Relaxed structures: MoWO6

A uniaxial stress strained MoWO6 along [110]. Positive strain is tensile. The atoms and the rest of the lattice relaxed, so that the only stress is the imposed one.

MoWO6 (P4mm), -1.2% uniaxial strain along [110], relaxed in PBE (VASP) (doubtful: the cells may differ in a second way, such as a distortion that only some of them made, so their differences needn't come from the stated change):
{"group": "Cmm2", "cell": {"a": 7.449, "b": 7.531, "c": 4.106}, "sites": [["Mo", "2a", 0, 0, 0.083], ["O", "2a", 0, 0, 0.4998], ["O", "2b", 0, 0.5, 0.4946], ["O", "4d", 0.2474, 0, 0.0006], ["O", "4e", 0, 0.251, 0.9996], ["W", "2b", 0, 0.5, 0.9223]]}

MoWO6 (P4mm), -2.4% uniaxial strain along [110], relaxed in PBE (VASP) (doubtful: the cells may differ in a second way, such as a distortion that only some of them made, so their differences needn't come from the stated change):
{"group": "Cmm2", "cell": {"a": 7.359, "b": 7.513, "c": 4.164}, "sites": [["Mo", "2a", 0, 0, 0.0894], ["O", "2a", 0, 0, 0.4996], ["O", "2b", 0, 0.5, 0.495], ["O", "4d", 0.2472, 0, 0.0007], ["O", "4e", 0, 0.2513, 0.9996], ["W", "2b", 0, 0.5, 0.9155]]}

MoWO6 (P4mm), -3.6% uniaxial strain along [110], relaxed in PBE (VASP) (doubtful):
{"group": "Cmm2", "cell": {"a": 7.268, "b": 7.486, "c": 4.251}, "sites": [["Mo", "2a", 0, 0, 0.0968], ["O", "2a", 0, 0, 0.4974], ["O", "2b", 0, 0.5, 0.4974], ["O", "4d", 0.247, 0, 0.0011], ["O", "4e", 0, 0.2515, 0.9993], ["W", "2b", 0, 0.5, 0.9077]]}

MoWO6 (P4mm), -3.6% uniaxial strain along [110], other dimensions held, relaxed in PBE (VASP) (doubtful: the cells may differ in a second way, such as a distortion that only some of them made, so their differences needn't come from the stated change):
{"group": "Cmm2", "cell": {"a": 7.268, "b": 7.539, "c": 4.067}, "sites": [["Mo", "2a", 0, 0, 0.0903], ["O", "2a", 0, 0, 0.5107], ["O", "2b", 0, 0.5, 0.4842], ["O", "4d", 0.247, 0, 0.0002], ["O", "4e", 0, 0.2513, 0.9992], ["W", "2b", 0, 0.5, 0.9159]]}
